Trigonal YLiSTe from first principles

This crystal was derived from YCuSTe (R-3m) by replacing Cu by Li.

How was it computed?
The geometry is from HSE06 (420 eV cutoff) under symmetry constraints. Values from r2SCAN and the machine-learned potential PET-OMAD-S follow a separate relaxation.

Computing times, on virtual CPUs of a shared AMD EPYC server
Method | k-points | One run
HSE06 | 5×5×5 | 57 s on 2 CPUs
r2SCAN | 7×7×7 | 49 s on 1 CPU
r2SCAN+D3(BJ) | 7×7×7 | 28 s on 1 CPU
HSE12 | 4×4×4 | 44 s on 2 CPUs
PET-OMAD-S | n/a | under 1 s on 1 CPU
One run is the wall time to compute the 8-atom cell from scratch, at fixed geometry with those k-points, plus any analysis of its bands, orbitals and charges, which differs between methods. Semilocal runs correct the energies, forces and stresses of HSE06 and HSE12 for a coarse k-mesh, and a single run's time leaves them out.

Spin-orbit coupling is left out of the properties listed below, though the crystal holds Te. The formation energy's elemental references include the S8 molecule.

What does the calculation predict?
Band gap (eV): HSE06 gives 2.83, r2SCAN gives 2.32
Formation energy (eV/atom): HSE06 gives −1.770, r2SCAN gives −1.812, PET-OMAD-S gives −1.585
Volume per atom (Å³): HSE06 gives 24.86, r2SCAN gives 25.12, PET-OMAD-S gives 24.21
Bulk modulus (GPa): PET-OMAD-S gives 48
Harmonic-mean electron mass (m_e): r2SCAN gives 1.244

In HSE06 the gap is indirect.

What is known of its stability?
At 0 K, HSE06 finds no imaginary vibration at the zone centre.

Where are the atoms?
The crystal is trigonal (R-3m). Its primitive cell in JSON:
{"lattice_angstrom": [[-4.5048, 0.0, 0.0], [2.2524, -3.9013, 0.0], [2.2524, 1.3004, 11.3184]], "species": ["S", "S", "Li", "Li", "Y", "Y", "Te", "Te"], "fractional": [[0.394, 0.197, 0.591], [0.606, 0.803, 0.409], [0.6108, 0.3054, 0.9162], [0.3892, 0.6946, 0.0838], [0.2303, 0.1151, 0.3454], [0.7697, 0.8849, 0.6546], [0.7766, 0.3883, 0.165], [0.2234, 0.6117, 0.835]]}